Relaxed structures: ScGe2SbSe5

In ScGe2SbSe5, every Sc atom was replaced by Ga, Y, In or Bi. Each began in the structure of ScGe2SbSe5, and the atoms and the lattice relaxed within its symmetry.

GaGe2SbSe5 (P3m1), held on the lattice of ScGe2SbSe5, relaxed in rev-vdW-DF2 (VASP):
{"group": "P3m1", "cell": {"a": 3.961, "c": 15.984}, "sites": [["Ga", "1a", 0, 0, 0.6808], ["Ge", "1b", "1/3", "2/3", 0.0977], ["Ge", "1c", "2/3", "1/3", 0.8908], ["Sb", "1a", 0, 0, 0.3217], ["Se", "1a", 0, 0, 0.9931], ["Se", "1b", "1/3", "2/3", 0.4216], ["Se", "1b", "1/3", "2/3", 0.7903], ["Se", "1c", "2/3", "1/3", 0.198], ["Se", "1c", "2/3", "1/3", 0.606]]}
